MoRu2Ni (Pmm2)

This crystal was built from MoRu2Ir (Pmm2; itself made from Ru by substitution) by replacing Ir by Ni.

Method
VASP relaxed the cell in PBE, with PBE PAW potentials (Ni, Mo_sv, Ru_pv), a 500 eV cutoff, Gaussian smearing of 0.1 eV. A copy was also relaxed with the machine-learned potential SevenNet-0.

Computing times, on virtual CPUs of a shared server
Method | k-points | One run
PBE (VASP) | 14×9×8 | 2.6 min on 1 CPU
r2SCAN (VASP) | 14×9×8 | 6.6 min on 2 CPUs
SevenNet-0 | n/a | under 1 s on 1 CPU
One run is the wall time to compute the 4-atom cell from scratch, at fixed geometry with those k-points, plus any analysis of its bands, orbitals and charges, which differs between methods.

The density of states is a broadened average over interpolated bands, and can be 20% or more from the value at the Fermi level itself. The properties listed below are for a state with no moment on Ni. The Fermi velocity is from interpolated bands, which at times puts it 10 to 20% too low.

Structure
The crystal is orthorhombic (Pmm2). Its primitive cell in POSCAR format:
MoRu2Ni
1.0
2.7722 0 0
0 4.2543 0
0 0 4.6284
Mo Ru Ni
1 2 1
Direct
0 0 0.3412
0.5 0 0.8195
0.5 0.5 0.1656
0 0.5 0.6738

Properties
Property | PBE | SevenNet-0
Formation energy (eV/atom) | 0.038 | −0.010
Volume per atom (Å³) | 13.65 | 13.70
Bulk modulus (GPa) | n/a | 285
Density of states at E_F (states/eV per atom) | 0.96 | n/a
Mean Fermi velocity (10⁵ m/s) | 3.2 | n/a

It has no band gap in PBE, and the states at the Fermi level are mainly Ru d and Ni d. Local-orbital vdW-DF2 in the program SIESTA disagrees on the volume per atom, giving 14.73 Å³.

Stability
At 0 K, SevenNet-0 finds no imaginary vibration in a supercell of 64 atoms. In PBE it is unstable against its elements.